Relaxed structures: RbK2Cu3P2

Superlattices of RbK2Cu3P2 and RbCs2Cu3P2 were built with (0001) interfaces. Each has n planes of K and then n of Cs, and n was varied. Indices refer to the conventional cell of the ordered crystal (R-3m). Each stands free: its atoms and lattice relaxed, so the two kinds of layer share one in-plane lattice. The two pure crystals are given unstrained, in the same structure.

RbCsKCu3P2 (R3m), 1 + 1 superlattice, relaxed in PBEsol:
{"group": "R3m", "cell": {"a": 5.866, "c": 20.175}, "sites": [["Cs", "3a", 0, 0, 0.4083], ["Cu", "9b", 0.1709, 0.3419, 0.8332], ["K", "3a", 0, 0, 0.5896], ["P", "3a", 0, 0, 0.2401], ["P", "3a", 0, 0, 0.7639], ["Rb", "3a", 0, 0, 0.9987]]}

RbCsKCu3P2 (R3m), 1 + 1 superlattice, relaxed in r2SCAN:
{"group": "R3m", "cell": {"a": 5.975, "c": 20.293}, "sites": [["Cs", "3a", 0, 0, 0.5919], ["Cu", "9b", 0.0056, 0.5028, 0.4997], ["K", "3a", 0, 0, 0.4104], ["P", "3a", 0, 0, 0.2348], ["P", "3a", 0, 0, 0.7622], ["Rb", "3a", 0, 0, 0.0014]]}

RbCsKCu3P2 (R-3m), 2 + 2 superlattice, relaxed in PBEsol:
{"group": "R-3m", "cell": {"a": 5.867, "c": 40.313}, "sites": [["Cs", "6c", 0, 0, 0.4535], ["Cu", "9d", 0, 0.5, 0.5], ["Cu", "9e", 0, 0.5, 0], ["K", "6c", 0, 0, 0.0444], ["P", "6c", 0, 0, 0.1307], ["P", "6c", 0, 0, 0.3689], ["Rb", "6c", 0, 0, 0.2505]]}

RbCsKCu3P2 (R-3m), 2 + 2 superlattice, relaxed in r2SCAN:
{"group": "R-3m", "cell": {"a": 5.973, "c": 40.597}, "sites": [["Cs", "6c", 0, 0, 0.4533], ["Cu", "9d", 0, 0.5, 0.5], ["Cu", "9e", 0, 0.5, 0], ["K", "6c", 0, 0, 0.0444], ["P", "6c", 0, 0, 0.1316], ["P", "6c", 0, 0, 0.3679], ["Rb", "6c", 0, 0, 0.2506]]}

RbCs2Cu3P2 (R-3m), relaxed in PBEsol:
{"group": "R-3m", "cell": {"a": 6.071, "c": 20.216}, "sites": [["Cs", "6c", 0, 0, 0.4081], ["Cu", "9d", 0, 0.5, 0.5], ["P", "6c", 0, 0, 0.234], ["Rb", "3a", 0, 0, 0]]}

RbCs2Cu3P2 (R-3m), relaxed in r2SCAN:
{"group": "R-3m", "cell": {"a": 6.203, "c": 20.35}, "sites": [["Cs", "6c", 0, 0, 0.4077], ["Cu", "9d", 0, 0.5, 0.5], ["P", "6c", 0, 0, 0.2316], ["Rb", "3a", 0, 0, 0]]}
